Relaxed structures: CdIn2O4

In CdIn2O4, one Cd atom in 4 was replaced by Mg, Cr or Pt. All runs used one cell of 28 atoms, in which the atoms and the lattice relaxed.

CdIn2O4 (I41/amd), relaxed in HISS:
{"group": "I4_1/amd", "origin": 2, "cell": {"a": 6.455, "c": 9.133}, "sites": [["Cd", "4b", 0, 0.25, 0.375], ["In", "8c", 0, 0, 0], ["O", "16h", 0, 0.0268, 0.7634]]}

Mg substituting for Cd in CdIn2O4 (I41/amd), 1 in 4, relaxed in r2SCAN:
{"group": "P-4m2", "cell": {"a": 6.461, "c": 9.144}, "sites": [["Cd", "1d", 0, 0, 0.5], ["Cd", "2g", 0, 0.5, 0.75], ["In", "4j", 0, 0.2534, 0.1219], ["In", "4k", 0.2522, 0.5, 0.3713], ["Mg", "1b", 0.5, 0.5, 0], ["O", "4j", 0, 0.2228, 0.8866], ["O", "4j", 0, 0.2771, 0.3587], ["O", "4k", 0.238, 0.5, 0.1288], ["O", "4k", 0.2747, 0.5, 0.6105]]}

Mg substituting for Cd in CdIn2O4 (I41/amd), 1 in 4, relaxed in PBEsol:
{"group": "P-4m2", "cell": {"a": 6.458, "c": 9.136}, "sites": [["Cd", "1d", 0, 0, 0.5], ["Cd", "2g", 0, 0.5, 0.7498], ["In", "4j", 0, 0.2534, 0.1221], ["In", "4k", 0.252, 0.5, 0.3714], ["Mg", "1b", 0.5, 0.5, 0], ["O", "4j", 0, 0.2237, 0.8863], ["O", "4j", 0, 0.2763, 0.3594], ["O", "4k", 0.2379, 0.5, 0.129], ["O", "4k", 0.274, 0.5, 0.611]]}

Mg substituting for Cd in CdIn2O4 (I41/amd), 1 in 4, relaxed in r2SCAN+rVV10:
{"group": "P-4m2", "cell": {"a": 6.441, "c": 9.117}, "sites": [["Cd", "1d", 0, 0, 0.5], ["Cd", "2g", 0, 0.5, 0.7499], ["In", "4j", 0, 0.2535, 0.1218], ["In", "4k", 0.2522, 0.5, 0.3712], ["Mg", "1b", 0.5, 0.5, 0], ["O", "4j", 0, 0.223, 0.8864], ["O", "4j", 0, 0.2768, 0.3588], ["O", "4k", 0.2384, 0.5, 0.1286], ["O", "4k", 0.2743, 0.5, 0.6105]]}

Mg substituting for Cd in CdIn2O4 (I41/amd), 1 in 4, relaxed in HSE06:
{"group": "P-4m2", "cell": {"a": 6.453, "c": 9.135}, "sites": [["Cd", "1d", 0, 0, 0.5], ["Cd", "2g", 0, 0.5, 0.7502], ["In", "4j", 0, 0.2533, 0.1219], ["In", "4k", 0.2522, 0.5, 0.3714], ["Mg", "1b", 0.5, 0.5, 0], ["O", "4j", 0, 0.2227, 0.8869], ["O", "4j", 0, 0.2775, 0.3585], ["O", "4k", 0.2373, 0.5, 0.1292], ["O", "4k", 0.275, 0.5, 0.6105]]}

Mg substituting for Cd in CdIn2O4 (I41/amd), 1 in 4, relaxed in HISS:
{"group": "P-4m2", "cell": {"a": 6.412, "c": 9.079}, "sites": [["Cd", "1d", 0, 0, 0.5], ["Cd", "2g", 0, 0.5, 0.7501], ["In", "4j", 0, 0.2531, 0.122], ["In", "4k", 0.2521, 0.5, 0.3716], ["Mg", "1b", 0.5, 0.5, 0], ["O", "4j", 0, 0.2225, 0.8871], ["O", "4j", 0, 0.2776, 0.3585], ["O", "4k", 0.2363, 0.5, 0.1298], ["O", "4k", 0.2753, 0.5, 0.6104]]}

Cr substituting for Cd in CdIn2O4 (I41/amd), 1 in 4, spin-polarized, relaxed in r2SCAN (doubtful: the run may have ended in a false, metastable or unconverged electronic or spin state):
{"group": "P-4m2", "cell": {"a": 6.525, "c": 9.011}, "sites": [["Cd", "1d", 0, 0, 0.5], ["Cd", "2g", 0, 0.5, 0.7505], ["Cr", "1b", 0.5, 0.5, 0], ["In", "4j", 0, 0.252, 0.1213], ["In", "4k", 0.2522, 0.5, 0.3712], ["O", "4j", 0, 0.2198, 0.8834], ["O", "4j", 0, 0.2809, 0.3606], ["O", "4k", 0.2326, 0.5, 0.1212], ["O", "4k", 0.2782, 0.5, 0.6138]]}

Cr substituting for Cd in CdIn2O4 (I41/amd), 1 in 4, spin-polarized, relaxed in PBEsol:
{"group": "P-4m2", "cell": {"a": 6.488, "c": 9.09}, "sites": [["Cd", "1d", 0, 0, 0.5], ["Cd", "2g", 0, 0.5, 0.75], ["Cr", "1b", 0.5, 0.5, 0], ["In", "4j", 0, 0.2521, 0.1209], ["In", "4k", 0.2525, 0.5, 0.3717], ["O", "4j", 0, 0.2225, 0.8853], ["O", "4j", 0, 0.2794, 0.3577], ["O", "4k", 0.2453, 0.5, 0.1188], ["O", "4k", 0.2761, 0.5, 0.6128]]}

Cr substituting for Cd in CdIn2O4 (I41/amd), 1 in 4, spin-polarized, relaxed in r2SCAN+rVV10 (doubtful: the run may have ended in a false, metastable or unconverged electronic or spin state):
{"group": "P-4m2", "cell": {"a": 6.511, "c": 8.966}, "sites": [["Cd", "1d", 0, 0, 0.5], ["Cd", "2g", 0, 0.5, 0.7504], ["Cr", "1b", 0.5, 0.5, 0], ["In", "4j", 0, 0.2519, 0.1213], ["In", "4k", 0.2522, 0.5, 0.3712], ["O", "4j", 0, 0.2196, 0.8828], ["O", "4j", 0, 0.2811, 0.3612], ["O", "4k", 0.2325, 0.5, 0.1204], ["O", "4k", 0.2784, 0.5, 0.6143]]}

Cr substituting for Cd in CdIn2O4 (I41/amd), 1 in 4, spin-polarized, relaxed in HISS (doubtful: the result may have an error that comes from the set-up or the analysis):
{"group": "P-4m2", "cell": {"a": 6.482, "c": 8.948}, "sites": [["Cd", "1d", 0, 0, 0.5], ["Cd", "2g", 0, 0.5, 0.7506], ["Cr", "1b", 0.5, 0.5, 0], ["In", "4j", 0, 0.2518, 0.1228], ["In", "4k", 0.2514, 0.5, 0.3718], ["O", "4j", 0, 0.2196, 0.8841], ["O", "4j", 0, 0.2802, 0.3628], ["O", "4k", 0.224, 0.5, 0.1282], ["O", "4k", 0.2787, 0.5, 0.6135]]}

Pt substituting for Cd in CdIn2O4 (I41/amd), 1 in 4, spin-polarized, relaxed in r2SCAN (doubtful: the run may have ended in a false, metastable or unconverged electronic or spin state):
{"group": "P-4m2", "cell": {"a": 6.539, "c": 9.102}, "sites": [["Cd", "1d", 0, 0, 0.5], ["Cd", "2g", 0, 0.5, 0.7515], ["In", "4j", 0, 0.2488, 0.124], ["In", "4k", 0.2509, 0.5, 0.3742], ["O", "4j", 0, 0.2213, 0.886], ["O", "4j", 0, 0.2789, 0.3623], ["O", "4k", 0.2219, 0.5, 0.132], ["O", "4k", 0.2779, 0.5, 0.6136], ["Pt", "1b", 0.5, 0.5, 0]]}

Pt substituting for Cd in CdIn2O4 (I41/amd), 1 in 4, spin-polarized, relaxed in PBEsol:
{"group": "P-4m2", "cell": {"a": 6.525, "c": 9.105}, "sites": [["Cd", "1d", 0, 0, 0.5], ["Cd", "2g", 0, 0.5, 0.7516], ["In", "4j", 0, 0.2489, 0.1239], ["In", "4k", 0.251, 0.5, 0.3742], ["O", "4j", 0, 0.2223, 0.8859], ["O", "4j", 0, 0.2779, 0.3623], ["O", "4k", 0.2248, 0.5, 0.1311], ["O", "4k", 0.2768, 0.5, 0.6137], ["Pt", "1b", 0.5, 0.5, 0]]}

Pt substituting for Cd in CdIn2O4 (I41/amd), 1 in 4, spin-polarized, relaxed in r2SCAN+rVV10 (doubtful: the run may have ended in a false, metastable or unconverged electronic or spin state):
{"group": "P-4m2", "cell": {"a": 6.521, "c": 9.064}, "sites": [["Cd", "1d", 0, 0, 0.5], ["Cd", "2g", 0, 0.5, 0.7514], ["In", "4j", 0, 0.2488, 0.124], ["In", "4k", 0.2509, 0.5, 0.3742], ["O", "4j", 0, 0.2214, 0.8856], ["O", "4j", 0, 0.2788, 0.3627], ["O", "4k", 0.222, 0.5, 0.1315], ["O", "4k", 0.2778, 0.5, 0.6139], ["Pt", "1b", 0.5, 0.5, 0]]}
